Relaxed structures: MgCdTe2

In MgCdTe2, every Te atom was replaced by S or Se. Each began in the structure of MgCdTe2, and the atoms and the lattice relaxed within its symmetry.

MgCdTe2 (P-3m1), relaxed in r2SCAN (our DFT code):
{"group": "P-3m1", "cell": {"a": 4.262, "c": 20.928}, "sites": [["Cd", "1a", 0, 0, 0], ["Cd", "2c", 0, 0, 0.1705], ["Mg", "1b", 0, 0, 0.5], ["Mg", "2c", 0, 0, 0.3367], ["Te", "2d", "1/3", "2/3", 0.0853], ["Te", "2d", "1/3", "2/3", 0.4185], ["Te", "2d", "1/3", "2/3", 0.7439]]}

MgCdTe2 (P-3m1), relaxed in PBEsol (our DFT code):
{"group": "P-3m1", "cell": {"a": 4.219, "c": 20.709}, "sites": [["Cd", "1a", 0, 0, 0], ["Cd", "2c", 0, 0, 0.17], ["Mg", "1b", 0, 0, 0.5], ["Mg", "2c", 0, 0, 0.3361], ["Te", "2d", "1/3", "2/3", 0.085], ["Te", "2d", "1/3", "2/3", 0.4182], ["Te", "2d", "1/3", "2/3", 0.7451]]}

MgCdTe2 (P-3m1), relaxed in r2SCAN-L (VASP):
{"group": "P-3m1", "cell": {"a": 4.252, "c": 20.924}, "sites": [["Cd", "1a", 0, 0, 0], ["Cd", "2c", 0, 0, 0.1719], ["Mg", "1b", 0, 0, 0.5], ["Mg", "2c", 0, 0, 0.338], ["Te", "2d", "1/3", "2/3", 0.086], ["Te", "2d", "1/3", "2/3", 0.4192], ["Te", "2d", "1/3", "2/3", 0.7416]]}

MgCdTe2 (P-3m1), relaxed in r2SCAN+SOC (our DFT code):
{"group": "P-3m1", "cell": {"a": 4.261, "c": 20.944}, "sites": [["Cd", "1a", 0, 0, 0], ["Cd", "2c", 0, 0, 0.1707], ["Mg", "1b", 0, 0, 0.5], ["Mg", "2c", 0, 0, 0.3368], ["Te", "2d", "1/3", "2/3", 0.0854], ["Te", "2d", "1/3", "2/3", 0.4186], ["Te", "2d", "1/3", "2/3", 0.7437]]}

MgCdTe2 (P-3m1), relaxed in HSE06 (our DFT code):
{"group": "P-3m1", "cell": {"a": 4.258, "c": 20.83}, "sites": [["Cd", "1a", 0, 0, 0], ["Cd", "2c", 0, 0, 0.1706], ["Mg", "1b", 0, 0, 0.5], ["Mg", "2c", 0, 0, 0.3369], ["Te", "2d", "1/3", "2/3", 0.0854], ["Te", "2d", "1/3", "2/3", 0.4186], ["Te", "2d", "1/3", "2/3", 0.7437]]}

MgCdTe2 (P-3m1), relaxed in LDA (SIESTA):
{"group": "P-3m1", "cell": {"a": 4.205, "c": 20.529}, "sites": [["Cd", "1a", 0, 0, 0], ["Cd", "2c", 0, 0, 0.1694], ["Mg", "1b", 0, 0, 0.5], ["Mg", "2c", 0, 0, 0.3353], ["Te", "2d", "1/3", "2/3", 0.0847], ["Te", "2d", "1/3", "2/3", 0.4178], ["Te", "2d", "1/3", "2/3", 0.7462]]}

MgCdS2 (P-3m1), relaxed in r2SCAN (our DFT code):
{"group": "P-3m1", "cell": {"a": 3.739, "c": 18.993}, "sites": [["Cd", "1a", 0, 0, 0], ["Cd", "2c", 0, 0, 0.173], ["Mg", "1b", 0, 0, 0.5], ["Mg", "2c", 0, 0, 0.339], ["S", "2d", "1/3", "2/3", 0.0866], ["S", "2d", "1/3", "2/3", 0.4197], ["S", "2d", "1/3", "2/3", 0.7394]]}

MgCdS2 (P-3m1), relaxed in PBEsol (our DFT code):
{"group": "P-3m1", "cell": {"a": 3.716, "c": 18.836}, "sites": [["Cd", "1a", 0, 0, 0], ["Cd", "2c", 0, 0, 0.1723], ["Mg", "1b", 0, 0, 0.5], ["Mg", "2c", 0, 0, 0.3382], ["S", "2d", "1/3", "2/3", 0.0862], ["S", "2d", "1/3", "2/3", 0.4193], ["S", "2d", "1/3", "2/3", 0.7407]]}

MgCdS2 (P-3m1), relaxed in r2SCAN-L (VASP):
{"group": "P-3m1", "cell": {"a": 3.729, "c": 18.984}, "sites": [["Cd", "1a", 0, 0, 0], ["Cd", "2c", 0, 0, 0.1746], ["Mg", "1b", 0, 0, 0.5], ["Mg", "2c", 0, 0, 0.3405], ["S", "2d", "1/3", "2/3", 0.0874], ["S", "2d", "1/3", "2/3", 0.4205], ["S", "2d", "1/3", "2/3", 0.7368]]}

MgCdS2 (P-3m1), relaxed in HSE06 (our DFT code):
{"group": "P-3m1", "cell": {"a": 3.736, "c": 18.969}, "sites": [["Cd", "1a", 0, 0, 0], ["Cd", "2c", 0, 0, 0.1732], ["Mg", "1b", 0, 0, 0.5], ["Mg", "2c", 0, 0, 0.3392], ["S", "2d", "1/3", "2/3", 0.0867], ["S", "2d", "1/3", "2/3", 0.4198], ["S", "2d", "1/3", "2/3", 0.7392]]}

MgCdSe2 (P-3m1), relaxed in r2SCAN (our DFT code):
{"group": "P-3m1", "cell": {"a": 3.93, "c": 19.697}, "sites": [["Cd", "1a", 0, 0, 0], ["Cd", "2c", 0, 0, 0.1719], ["Mg", "1b", 0, 0, 0.5], ["Mg", "2c", 0, 0, 0.3381], ["Se", "2d", "1/3", "2/3", 0.0861], ["Se", "2d", "1/3", "2/3", 0.4192], ["Se", "2d", "1/3", "2/3", 0.7412]]}

MgCdSe2 (P-3m1), relaxed in PBEsol (our DFT code):
{"group": "P-3m1", "cell": {"a": 3.906, "c": 19.518}, "sites": [["Cd", "1a", 0, 0, 0], ["Cd", "2c", 0, 0, 0.1712], ["Mg", "1b", 0, 0, 0.5], ["Mg", "2c", 0, 0, 0.3372], ["Se", "2d", "1/3", "2/3", 0.0857], ["Se", "2d", "1/3", "2/3", 0.4188], ["Se", "2d", "1/3", "2/3", 0.7425]]}

MgCdSe2 (P-3m1), relaxed in r2SCAN-L (VASP):
{"group": "P-3m1", "cell": {"a": 3.927, "c": 19.714}, "sites": [["Cd", "1a", 0, 0, 0], ["Cd", "2c", 0, 0, 0.1733], ["Mg", "1b", 0, 0, 0.5], ["Mg", "2c", 0, 0, 0.3393], ["Se", "2d", "1/3", "2/3", 0.0868], ["Se", "2d", "1/3", "2/3", 0.4199], ["Se", "2d", "1/3", "2/3", 0.7388]]}

MgCdSe2 (P-3m1), relaxed in r2SCAN+SOC (our DFT code):
{"group": "P-3m1", "cell": {"a": 3.929, "c": 19.694}, "sites": [["Cd", "1a", 0, 0, 0], ["Cd", "2c", 0, 0, 0.1719], ["Mg", "1b", 0, 0, 0.5], ["Mg", "2c", 0, 0, 0.338], ["Se", "2d", "1/3", "2/3", 0.0861], ["Se", "2d", "1/3", "2/3", 0.4192], ["Se", "2d", "1/3", "2/3", 0.7412]]}

MgCdSe2 (P-3m1), relaxed in HSE06 (our DFT code):
{"group": "P-3m1", "cell": {"a": 3.929, "c": 19.672}, "sites": [["Cd", "1a", 0, 0, 0], ["Cd", "2c", 0, 0, 0.1721], ["Mg", "1b", 0, 0, 0.5], ["Mg", "2c", 0, 0, 0.3382], ["Se", "2d", "1/3", "2/3", 0.0862], ["Se", "2d", "1/3", "2/3", 0.4193], ["Se", "2d", "1/3", "2/3", 0.741]]}

MgCdSe2 (P-3m1), relaxed in LDA (SIESTA):
{"group": "P-3m1", "cell": {"a": 3.887, "c": 19.386}, "sites": [["Cd", "1a", 0, 0, 0], ["Cd", "2c", 0, 0, 0.1707], ["Mg", "1b", 0, 0, 0.5], ["Mg", "2c", 0, 0, 0.3367], ["Se", "2d", "1/3", "2/3", 0.0855], ["Se", "2d", "1/3", "2/3", 0.4186], ["Se", "2d", "1/3", "2/3", 0.7433]]}
